Relaxed structures: InFe3O6

Biaxial strain was applied to InFe3O6 in the (0001) plane. Positive strain is tensile. The atoms and the rest of the lattice relaxed, so that the only stress is the imposed one.

InFe3O6 (R3), -1.5% biaxial strain in the (0001) plane, spin-polarized, relaxed in PBEsol (GPAW):
{"group": "R3", "cell": {"a": 5.057, "c": 14.053}, "sites": [["Fe", "3a", 0, 0, 0.3516], ["Fe", "3a", 0, 0, 0.6443], ["Fe", "3a", 0, 0, 0.8558], ["In", "3a", 0, 0, 0.1398], ["O", "9b", 0.023, 0.346, 0.9194], ["O", "9b", 0.0591, 0.699, 0.4167]]}

InFe3O6 (R3), +1.5% biaxial strain in the (0001) plane, spin-polarized, relaxed in PBEsol (GPAW):
{"group": "R3", "cell": {"a": 5.211, "c": 13.623}, "sites": [["Fe", "3a", 0, 0, 0.1424], ["Fe", "3a", 0, 0, 0.3582], ["Fe", "3a", 0, 0, 0.6453], ["In", "3a", 0, 0, 0.8627], ["O", "9b", 0.0108, 0.3201, 0.7472], ["O", "9b", 0.0283, 0.637, 0.9166]]}

InFe3O6 (R3), +3% biaxial strain in the (0001) plane, spin-polarized, relaxed in PBEsol (GPAW):
{"group": "R3", "cell": {"a": 5.288, "c": 13.419}, "sites": [["Fe", "3a", 0, 0, 0.1416], ["Fe", "3a", 0, 0, 0.3593], ["Fe", "3a", 0, 0, 0.6439], ["In", "3a", 0, 0, 0.8637], ["O", "9b", 0.0111, 0.3202, 0.7472], ["O", "9b", 0.0284, 0.7239, 0.25]]}

InFe3O6 (R3), +3% biaxial strain in the (0001) plane, other dimensions held, spin-polarized, relaxed in PBEsol (GPAW):
{"group": "R3", "cell": {"a": 5.288, "c": 13.823}, "sites": [["Fe", "3a", 0, 0, 0.1422], ["Fe", "3a", 0, 0, 0.3578], ["Fe", "3a", 0, 0, 0.6442], ["In", "3a", 0, 0, 0.8613], ["O", "9b", 0.0098, 0.3206, 0.7476], ["O", "9b", 0.0278, 0.7225, 0.2506]]}
